Crystal record: Ni7PtGeSi3 (Pm)

Ni7PtGeSi3 was built from Ni8GeSi3 (Pm; itself made from Ni2Si by substitution) by replacing 12.5% of the Ni by Pt in an ordered pattern.

Method
VASP relaxed the cell in PBE, with PBE PAW potentials (Si, Ni, Ge_d, Pt), a 500 eV cutoff, Gaussian smearing of 0.1 eV. A copy was also relaxed with the machine-learned potential PET-OMat-S.

Computing times, on virtual CPUs of a shared server
Method | k-points | One run
PBE (VASP) | 6×8×4 | 3.2 min on 4 CPUs
revTPSS (VASP) | 6×8×4 | 5.6 min on 8 CPUs
PET-OMat-S | n/a | under 1 s on 1 CPU
One run is the wall time to compute the 12-atom cell from scratch, at fixed geometry with those k-points, plus any analysis of its bands, orbitals and charges, which differs between methods.

The density of states is a broadened average over interpolated bands, and can be 20% or more from the value at the Fermi level itself. The properties listed below are for a state with no moment on Ni.

Structure
The crystal is monoclinic (Pm). Its primitive cell in fractional coordinates:
a, b, c = 5.316, 3.763, 7.116 Å; α, β, γ = 90°, 89.48°, 90°
Si 0.2648 0 0.6247
Si 0.7426 0.5 0.3855
Si 0.7728 0 0.8811
Pt 0.4678 0 0.3117
Ni 0.5386 0.5 0.6969
Ni 0.9547 0 0.193
Ni 0.0312 0.5 0.7973
Ni 0.3445 0 0.9318
Ni 0.6713 0.5 0.057
Ni 0.8424 0 0.5651
Ni 0.1573 0.5 0.4474
Ge 0.2117 0.5 0.1085

Properties
Property | Method and value
Formation energy (eV/atom) | PBE gives −0.491, PET-OMat-S gives −0.486
Volume per atom (Å³) | PBE gives 11.86, PET-OMat-S gives 11.78
Bulk modulus (GPa) | PET-OMat-S gives 167
Density of states within 0.4 eV of E_F (states/eV per atom) | PBE gives 0.40

It has no band gap in PBE, and the states at the Fermi level are mainly Ni d.

Stability
At 0 K, PET-OMat-S finds no imaginary vibration in a supercell of 48 atoms.